Relaxed structures: HfZrO4

In HfZrO4, one Zr atom in 4 was replaced by Ti, Y or La. All runs used one cell of 24 atoms, in which the atoms and the lattice relaxed.

Ti substituting for Zr in HfZrO4 (Pc), 1 in 4, relaxed in r2SCAN (VASP):
24
Lattice="4.2206 -0.0285 5.2161 -5.1057 5.1687 -0.0216 -5.0665 -5.13 0.0034" pbc="T T T"
O -7.371 1.324 0.112
O -2.262 1.303 0.122
O -5.585 -0.843 0.748
O -0.503 -0.87 0.811
Zr -8.95 0.228 1.1
Zr -3.851 0.239 1.082
Hf -1.684 -2.362 1.548
Hf -1.65 2.78 1.488
O -4.988 -3.381 1.824
O -5.067 1.722 1.787
O -3.221 -1.234 2.494
O -3.16 3.906 2.479
O -2.715 1.265 2.716
O -2.758 -3.858 2.775
O -0.891 -1.668 3.39
O -0.856 3.428 3.405
Ti -4.387 -2.803 3.668
Zr -4.306 2.363 3.684
Hf -2.134 -0.244 4.102
Hf 2.988 -0.22 4.141
O -0.356 0.926 4.346
O -5.482 0.877 4.405
O -3.671 -1.404 5.041
O 1.443 -1.354 5.104

Ti substituting for Zr in HfZrO4 (Pc), 1 in 4, relaxed in PBEsol (VASP):
24
Lattice="4.1934 -0.0218 5.1738 -5.0797 5.1587 -0.0092 -5.0512 -5.1305 0.0109" pbc="T T T"
O -7.334 1.321 0.116
O -2.261 1.314 0.102
O -5.571 -0.827 0.777
O -0.513 -0.842 0.83
Zr -8.908 0.226 1.107
Zr -3.834 0.241 1.08
Hf -1.691 -2.354 1.542
Hf -1.649 2.782 1.484
O -4.962 -3.366 1.808
O -5.036 1.737 1.766
O -3.225 -1.232 2.492
O -3.156 3.901 2.48
O -2.747 -3.86 2.749
O -2.699 1.26 2.69
O -0.905 -1.69 3.392
O -0.861 3.403 3.408
Ti -4.372 -2.821 3.658
Zr -4.287 2.353 3.666
Hf -2.141 -0.249 4.081
Hf 2.967 -0.224 4.108
O -0.359 0.902 4.3
O -5.454 0.853 4.368
O -3.672 -1.402 5.027
O 1.42 -1.349 5.075

Y substituting for Zr in HfZrO4 (Pc), 1 in 4, relaxed in r2SCAN (VASP):
24
Lattice="4.3178 0.0145 5.2476 -5.2001 5.1861 0.0026 -5.2319 -5.2171 -0.0007" pbc="T T T"
O -7.578 1.334 0.109
O -2.342 1.293 0.169
O -5.648 -0.991 0.801
O -0.463 -0.956 0.76
Zr -9.173 0.186 1.103
Zr -3.943 0.199 1.101
Hf -1.713 -2.399 1.531
Hf -1.733 2.814 1.542
O -5.265 -3.547 1.747
O -5.187 1.686 1.819
O -3.202 -1.222 2.494
O -3.367 3.919 2.529
O -2.756 -3.983 2.681
O -2.81 1.286 2.768
O -0.947 -1.715 3.423
O -1.028 3.58 3.352
Y -4.423 -2.769 3.726
Zr -4.392 2.388 3.735
Hf -2.149 -0.213 4.179
Hf 3.021 -0.174 4.156
O -5.641 0.86 4.425
O -0.463 0.822 4.481
O 1.493 -1.327 5.141
O -3.663 -1.27 5.223

La substituting for Zr in HfZrO4 (Pc), 1 in 4, spin-polarized, relaxed in r2SCAN (VASP):
24
Lattice="4.368 0.0555 5.4242 -5.1439 5.1719 -0.052 -5.2971 -5.3236 -0.0375" pbc="T T T"
O -7.582 1.342 0.137
O -2.376 1.31 0.208
O -5.458 4.096 0.621
O -5.549 -1.182 0.741
Zr -3.975 0.112 1.121
Zr -9.125 0.161 1.073
Hf -1.648 2.824 1.431
Hf -1.607 -2.408 1.533
O -0.084 1.594 1.844
O -5.166 1.552 1.941
O -3.429 3.718 2.327
O -3.128 -1.316 2.443
O -2.851 -4.181 2.796
O -2.788 1.186 2.897
O -1.361 3.672 3.27
O -0.873 -1.716 3.437
La -4.608 -2.724 3.837
Zr -4.288 2.33 3.843
Hf -2.019 -0.261 4.241
Hf 3.111 0.029 4.448
O -5.554 0.839 4.586
O -0.456 0.834 4.726
O 1.606 -1.248 5.195
O -3.517 -1.222 5.305

La substituting for Zr in HfZrO4 (Pc), 1 in 4, spin-polarized, relaxed in PBEsol (VASP):
24
Lattice="4.3483 0.048 5.3175 -5.1624 5.1941 -0.0249 -5.2524 -5.2832 -0.0466" pbc="T T T"
O -7.904 -1.268 -0.052
O -7.541 1.337 0.068
O -2.336 1.298 0.183
O -5.618 -1.036 0.835
O -0.421 -0.954 0.751
Zr -9.136 0.182 1.046
Zr -3.944 0.159 1.1
Hf -1.664 -2.408 1.509
Hf -1.743 2.829 1.503
O -5.293 -3.588 1.667
O -5.108 1.698 1.788
O -3.115 -1.215 2.463
O -3.429 3.892 2.454
O -2.744 -4.06 2.661
O -2.771 1.265 2.783
O -1.254 3.548 3.37
O -0.946 -1.793 3.461
La -4.503 -2.724 3.741
Zr -4.318 2.385 3.75
Hf -2.07 -0.222 4.183
Hf 3.063 -0.068 4.277
O -5.53 0.781 4.394
O -0.378 0.722 4.524
O 1.558 -1.302 5.176
